Relaxed structures: K2IrF6

In K2IrF6, every Ir atom was replaced by Sn or Pt. Each began in the structure of K2IrF6, and the atoms and the lattice relaxed within its symmetry.

K2IrF6 (P-3m1), spin-polarized, relaxed in r2SCAN (VASP) (doubtful):
{"group": "P-3m1", "cell": {"a": 5.775, "c": 4.535}, "sites": [["F", "6i", 0.1653, 0.3306, 0.2307], ["Ir", "1a", 0, 0, 0], ["K", "2d", "1/3", "2/3", 0.7141]]}

K2IrF6 (P-3m1), spin-polarized, relaxed in vdW-DF-cx (SIESTA):
{"group": "P-3m1", "cell": {"a": 5.8, "c": 4.588}, "sites": [["F", "6i", 0.1641, 0.3282, 0.2302], ["Ir", "1a", 0, 0, 0], ["K", "2d", "1/3", "2/3", 0.7238]]}

K2SnF6 (P-3m1), relaxed in r2SCAN (VASP):
{"group": "P-3m1", "cell": {"a": 5.859, "c": 4.596}, "sites": [["F", "6i", 0.1638, 0.3276, 0.2344], ["K", "2d", "1/3", "2/3", 0.6997], ["Sn", "1a", 0, 0, 0]]}

K2SnF6 (P-3m1), relaxed in vdW-DF-cx (SIESTA):
{"group": "P-3m1", "cell": {"a": 5.936, "c": 4.623}, "sites": [["F", "6i", 0.1656, 0.3313, 0.2345], ["K", "2d", "1/3", "2/3", 0.7183], ["Sn", "1a", 0, 0, 0]]}

K2PtF6 (P-3m1), relaxed in vdW-DF-cx (SIESTA):
{"group": "P-3m1", "cell": {"a": 5.81, "c": 4.613}, "sites": [["F", "6i", 0.1647, 0.3295, 0.227], ["K", "2d", "1/3", "2/3", 0.7273], ["Pt", "1a", 0, 0, 0]]}
